Relaxed structures: MnRhBi3

In MnRhBi3, one Mn atom in 6 (10-fold site) was replaced by Zn or Re. All runs used one cell of 30 atoms, in which the atoms and the lattice relaxed.

MnRhBi3 (C2/m), spin-polarized, relaxed in r2SCAN:
{"group": "C2/m", "cell": {"a": 8.964, "b": 13.974, "c": 4.126, "beta": 90.03}, "sites": [["Bi", "4g", 0, 0.3466, 0], ["Bi", "8j", 0.1917, 0.1203, 0.4983], ["Mn", "2a", 0, 0, 0], ["Mn", "2d", 0, 0.5, 0.5], ["Rh", "4i", 0.2043, 0.5, 0.0017]]}

MnRhBi3 (C2/m), spin-polarized, relaxed in PBEsol:
{"group": "C2/m", "cell": {"a": 9.062, "b": 13.255, "c": 3.995, "beta": 90.0}, "sites": [["Bi", "4g", 0, 0.3449, 0], ["Bi", "8j", 0.1829, 0.1262, 0.4998], ["Mn", "2a", 0, 0, 0], ["Mn", "2d", 0, 0.5, 0.5], ["Rh", "4i", 0.2082, 0.5, 0.0003]]}

Zn substituting for Mn (10-fold site) in MnRhBi3 (C2/m), 1 in 6, spin-polarized, relaxed in r2SCAN:
{"group": "C2/m", "cell": {"a": 12.151, "b": 14.01, "c": 9.786, "beta": 111.72}, "sites": [["Bi", "4g", 0, 0.3438, 0], ["Bi", "8j", 0.0659, 0.3799, 0.3719], ["Bi", "8j", 0.1047, 0.1204, 0.297], ["Bi", "8j", 0.1626, 0.153, 0.6676], ["Bi", "8j", 0.2336, 0.1205, 0.0399], ["Mn", "2c", 0, 0, 0.5], ["Mn", "4i", 0.165, 0.5, 0.6671], ["Mn", "4i", 0.1695, 0.5, 0.1663], ["Rh", "4i", 0.0645, 0.5, 0.8653], ["Rh", "4i", 0.0955, 0, 0.8096], ["Rh", "4i", 0.2343, 0, 0.5325], ["Zn", "2a", 0, 0, 0]]}

Zn substituting for Mn (10-fold site) in MnRhBi3 (C2/m), 1 in 6, spin-polarized, relaxed in PBEsol:
{"group": "C2/m", "cell": {"a": 12.06, "b": 13.296, "c": 9.844, "beta": 114.1}, "sites": [["Bi", "4g", 0, 0.3436, 0], ["Bi", "8j", 0.0623, 0.3741, 0.3786], ["Bi", "8j", 0.1088, 0.1267, 0.2935], ["Bi", "8j", 0.1642, 0.1541, 0.6696], ["Bi", "8j", 0.2312, 0.1265, 0.0472], ["Mn", "2c", 0, 0, 0.5], ["Mn", "4i", 0.166, 0.5, 0.6659], ["Mn", "4i", 0.1684, 0.5, 0.1641], ["Rh", "4i", 0.0666, 0.5, 0.8603], ["Rh", "4i", 0.0939, 0, 0.8111], ["Rh", "4i", 0.236, 0, 0.5315], ["Zn", "2a", 0, 0, 0]]}

Re substituting for Mn (10-fold site) in MnRhBi3 (C2/m), 1 in 6, spin-polarized, relaxed in r2SCAN (doubtful):
{"group": "C2/m", "cell": {"a": 12.217, "b": 14.026, "c": 10.265, "beta": 119.95}, "sites": [["Bi", "4g", 0, 0.3505, 0], ["Bi", "8j", 0.0497, 0.3823, 0.3702], ["Bi", "8j", 0.0814, 0.1185, 0.274], ["Bi", "8j", 0.1756, 0.1496, 0.6586], ["Bi", "8j", 0.2052, 0.1291, 0.0389], ["Mn", "2c", 0, 0, 0.5], ["Mn", "4i", 0.1498, 0.5, 0.1798], ["Mn", "4i", 0.1872, 0.5, 0.6849], ["Re", "2a", 0, 0, 0], ["Rh", "4i", 0.1005, 0.5, 0.8859], ["Rh", "4i", 0.1289, 0, 0.8124], ["Rh", "4i", 0.2372, 0, 0.5174]]}

Re substituting for Mn (10-fold site) in MnRhBi3 (C2/m), 1 in 6, spin-polarized, relaxed in PBEsol:
{"group": "C2/m", "cell": {"a": 12.078, "b": 13.493, "c": 10.202, "beta": 121.28}, "sites": [["Bi", "4g", 0, 0.3478, 0], ["Bi", "8j", 0.048, 0.378, 0.3744], ["Bi", "8j", 0.0846, 0.1231, 0.2746], ["Bi", "8j", 0.1758, 0.1528, 0.6619], ["Bi", "8j", 0.2088, 0.134, 0.0478], ["Mn", "2c", 0, 0, 0.5], ["Mn", "4i", 0.1509, 0.5, 0.1781], ["Mn", "4i", 0.1887, 0.5, 0.6865], ["Re", "2a", 0, 0, 0], ["Rh", "4i", 0.097, 0.5, 0.8857], ["Rh", "4i", 0.1291, 0, 0.8149], ["Rh", "4i", 0.2374, 0, 0.5204]]}
